Relaxed structures: SrRu2As2

A uniaxial stress strained SrRu2As2 along [100]. Positive strain is tensile. Indices refer to the conventional cell of the ordered crystal (I4/mmm). The atoms and the rest of the lattice relaxed, so that the only stress is the imposed one.

SrRu2As2 (I4/mmm), relaxed in LDA (SIESTA):
{"group": "I4/mmm", "cell": {"a": 4.17, "c": 10.737}, "sites": [["As", "4e", 0, 0, 0.3643], ["Ru", "4d", 0, 0.5, 0.25], ["Sr", "2a", 0, 0, 0]]}

SrRu2As2 (I4/mmm), -1% uniaxial strain along [100], relaxed in PBEsol (our DFT code):
{"group": "Immm", "cell": {"a": 4.123, "b": 4.174, "c": 11.051}, "sites": [["As", "4i", 0, 0, 0.3605], ["Ru", "4j", 0, 0.5, 0.251], ["Sr", "2a", 0, 0, 0]]}

SrRu2As2 (I4/mmm), -1% uniaxial strain along [100], relaxed in LDA (SIESTA):
{"group": "Immm", "cell": {"a": 4.128, "b": 4.179, "c": 10.81}, "sites": [["As", "4i", 0, 0, 0.3642], ["Ru", "4j", 0, 0.5, 0.2512], ["Sr", "2a", 0, 0, 0]]}

SrRu2As2 (I4/mmm), -2% uniaxial strain along [100], relaxed in PBEsol (our DFT code):
{"group": "Immm", "cell": {"a": 4.082, "b": 4.183, "c": 11.133}, "sites": [["As", "4i", 0, 0, 0.3605], ["Ru", "4j", 0, 0.5, 0.2521], ["Sr", "2a", 0, 0, 0]]}

SrRu2As2 (I4/mmm), -2% uniaxial strain along [100], relaxed in LDA (SIESTA):
{"group": "Immm", "cell": {"a": 4.086, "b": 4.187, "c": 10.895}, "sites": [["As", "4i", 0, 0, 0.3641], ["Ru", "4j", 0, 0.5, 0.2524], ["Sr", "2a", 0, 0, 0]]}

SrRu2As2 (I4/mmm), -3% uniaxial strain along [100], relaxed in PBEsol (our DFT code):
{"group": "Immm", "cell": {"a": 4.04, "b": 4.192, "c": 11.222}, "sites": [["As", "4i", 0, 0, 0.3605], ["Ru", "4j", 0, 0.5, 0.2532], ["Sr", "2a", 0, 0, 0]]}

SrRu2As2 (I4/mmm), -3% uniaxial strain along [100], relaxed in r2SCAN (our DFT code):
{"group": "Immm", "cell": {"a": 4.043, "b": 4.197, "c": 11.665}, "sites": [["As", "4i", 0, 0, 0.3569], ["Ru", "4j", 0, 0.5, 0.2528], ["Sr", "2a", 0, 0, 0]]}

SrRu2As2 (I4/mmm), -3% uniaxial strain along [100], relaxed in LDA (SIESTA):
{"group": "Immm", "cell": {"a": 4.044, "b": 4.196, "c": 10.982}, "sites": [["As", "4i", 0, 0, 0.3641], ["Ru", "4j", 0, 0.5, 0.2536], ["Sr", "2a", 0, 0, 0]]}

SrRu2As2 (I4/mmm), -3% uniaxial strain along [100], other dimensions held, relaxed in PBEsol (our DFT code):
{"group": "Immm", "cell": {"a": 4.04, "b": 4.165, "c": 10.977}, "sites": [["As", "4i", 0, 0, 0.3628], ["Ru", "4j", 0, 0.5, 0.2528], ["Sr", "2a", 0, 0, 0]]}

SrRu2As2 (I4/mmm), -3% uniaxial strain along [100], other dimensions held, relaxed in LDA (SIESTA):
{"group": "Immm", "cell": {"a": 4.044, "b": 4.17, "c": 10.737}, "sites": [["As", "4i", 0, 0, 0.3665], ["Ru", "4j", 0, 0.5, 0.2532], ["Sr", "2a", 0, 0, 0]]}
